Relaxed structures: CoSi

In CoSi, every Co atom was replaced by Fe or Ru. Each began in the structure of CoSi, and the atoms and the lattice relaxed within its symmetry.

CoSi (P213), relaxed in AM05 (SIESTA):
{"group": "P2_13", "cell": {"a": 4.383}, "sites": [["Co", "4a", 0.1035, 0.8965, 0.3965], ["Si", "4a", 0.0938, 0.4062, 0.5938]]}

RuSi (P213), held on the lattice of CoSi, relaxed in r2SCAN (VASP):
{"group": "P2_13", "cell": {"a": 4.383}, "sites": [["Ru", "4a", 0.1075, 0.8925, 0.3925], ["Si", "4a", 0.0934, 0.4067, 0.5934]]}
